Relaxed structures: ScTaGe4

Films of ScTaGe4 with (110) faces were cut to different thicknesses. Each has the bulk's composition, and bare surfaces. Indices refer to the conventional cell of the ordered crystal (F222). The in-plane lattice was held at the bulk's, and all atoms relaxed.

The (110) surface of ScTaGe4 (F222), 6.7 Å film, relaxed in PBE (Quantum ESPRESSO):
18
Lattice="5.1237 0 0 0 9.0291 0 0 0 18.929" pbc="T T F"
Ge 0.057 6.886 6.315
Ge 2.745 4.24 6.351
Ge 2.276 6.609 7.693
Ge 3.899 8.627 7.753
Ge 1.241 2.67 7.874
Ge 4.874 4.72 7.874
Sc 1.304 0.112 8.27
Ta 3.782 2.19 8.304
Sc 2.608 4.671 9.464
Ta 0.046 6.741 9.464
Ta 1.434 2.19 10.624
Sc 3.912 0.112 10.659
Ge 3.975 2.67 11.055
Ge 0.343 4.72 11.055
Ge 2.94 6.609 11.235
Ge 1.317 8.627 11.176
Ge 2.472 4.24 12.578
Ge 0.036 6.886 12.614
